Relaxed structures: Cu2HgSnS4

In Cu2HgSnS4, one Cu atom in 8 was replaced by Mg, Ni or Pb. All runs used one cell of 32 atoms, in which the atoms and the lattice relaxed.

Mg substituting for Cu in Cu2HgSnS4 (I-42m), 1 in 8, relaxed in r2SCAN (VASP):
{"group": "I-4", "cell": {"a": 7.983, "c": 21.968}, "sites": [["Cu", "2a", 0, 0, 0], ["Cu", "2b", 0, 0, 0.5], ["Cu", "2c", 0, 0.5, 0.25], ["Cu", "4e", 0, 0, 0.2525], ["Cu", "4f", 0, 0.5, 0.5001], ["Hg", "8g", 0.2393, 0.7504, 0.3781], ["Mg", "2d", 0, 0.5, 0.75], ["S", "8g", 0.0089, 0.2385, 0.8084], ["S", "8g", 0.0098, 0.251, 0.3038], ["S", "8g", 0.0099, 0.75, 0.0532], ["S", "8g", 0.0103, 0.7498, 0.5533], ["Sn", "8g", 0.2448, 0.2508, 0.3768]]}

Mg substituting for Cu in Cu2HgSnS4 (I-42m), 1 in 8, relaxed in PBEsol (VASP):
{"group": "I-4", "cell": {"a": 7.91, "c": 21.889}, "sites": [["Cu", "2a", 0, 0, 0], ["Cu", "2b", 0, 0, 0.5], ["Cu", "2c", 0, 0.5, 0.25], ["Cu", "4e", 0, 0, 0.2528], ["Cu", "4f", 0, 0.5, 0.5002], ["Hg", "8g", 0.2409, 0.7509, 0.3776], ["Mg", "2d", 0, 0.5, 0.75], ["S", "8g", 0.0069, 0.7498, 0.0523], ["S", "8g", 0.007, 0.2512, 0.3031], ["S", "8g", 0.0075, 0.2358, 0.8083], ["S", "8g", 0.0076, 0.7499, 0.5525], ["Sn", "8g", 0.2434, 0.2511, 0.3771]]}

Ni substituting for Cu in Cu2HgSnS4 (I-42m), 1 in 8, spin-polarized, relaxed in r2SCAN (VASP):
{"group": "I-4", "cell": {"a": 7.891, "c": 21.862}, "sites": [["Cu", "2a", 0, 0, 0], ["Cu", "2b", 0, 0, 0.5], ["Cu", "2c", 0, 0.5, 0.25], ["Cu", "4e", 0, 0, 0.2489], ["Cu", "4f", 0, 0.5, 0.0002], ["Hg", "8g", 0.2496, 0.2499, 0.1251], ["Ni", "2d", 0, 0.5, 0.75], ["S", "8g", 0.009, 0.2553, 0.8025], ["S", "8g", 0.0103, 0.7504, 0.0546], ["S", "8g", 0.0104, 0.7498, 0.5545], ["S", "8g", 0.0106, 0.2497, 0.3042], ["Sn", "8g", 0.2487, 0.2502, 0.8746]]}

Ni substituting for Cu in Cu2HgSnS4 (I-42m), 1 in 8, spin-polarized, relaxed in PBEsol (VASP):
{"group": "I-4", "cell": {"a": 7.806, "c": 21.827}, "sites": [["Cu", "2a", 0, 0, 0], ["Cu", "2b", 0, 0, 0.5], ["Cu", "2c", 0, 0.5, 0.25], ["Cu", "4e", 0, 0, 0.2487], ["Cu", "4f", 0, 0.5, 0.5003], ["Hg", "8g", 0.2491, 0.2493, 0.1254], ["Ni", "2d", 0, 0.5, 0.75], ["S", "8g", 0.0062, 0.257, 0.8014], ["S", "8g", 0.0075, 0.7499, 0.0536], ["S", "8g", 0.008, 0.7501, 0.554], ["S", "8g", 0.0087, 0.2496, 0.3035], ["Sn", "8g", 0.2477, 0.2496, 0.8746]]}

Pb substituting for Cu in Cu2HgSnS4 (I-42m), 1 in 8, relaxed in r2SCAN (VASP):
{"group": "I-4", "cell": {"a": 8.052, "c": 22.213}, "sites": [["Cu", "2a", 0, 0, 0], ["Cu", "2b", 0, 0, 0.5], ["Cu", "2c", 0, 0.5, 0.25], ["Cu", "4e", 0, 0, 0.2541], ["Cu", "4f", 0, 0.5, 0.5043], ["Hg", "8g", 0.2327, 0.7488, 0.3803], ["Pb", "2d", 0, 0.5, 0.75], ["S", "8g", 0.0073, 0.745, 0.0493], ["S", "8g", 0.0095, 0.2097, 0.8183], ["S", "8g", 0.0112, 0.2514, 0.3041], ["S", "8g", 0.0121, 0.7526, 0.5543], ["Sn", "8g", 0.2396, 0.2585, 0.3798]]}

Pb substituting for Cu in Cu2HgSnS4 (I-42m), 1 in 8, relaxed in PBEsol (VASP):
{"group": "I-4", "cell": {"a": 7.967, "c": 22.15}, "sites": [["Cu", "2a", 0, 0, 0], ["Cu", "2b", 0, 0, 0.5], ["Cu", "2c", 0, 0.5, 0.25], ["Cu", "4e", 0, 0, 0.2546], ["Cu", "4f", 0, 0.5, 0.5043], ["Hg", "8g", 0.2342, 0.7488, 0.3798], ["Pb", "2d", 0, 0.5, 0.75], ["S", "8g", 0.0047, 0.7454, 0.0487], ["S", "8g", 0.0077, 0.208, 0.8177], ["S", "8g", 0.008, 0.252, 0.3034], ["S", "8g", 0.0088, 0.7527, 0.5534], ["Sn", "8g", 0.2386, 0.258, 0.38]]}
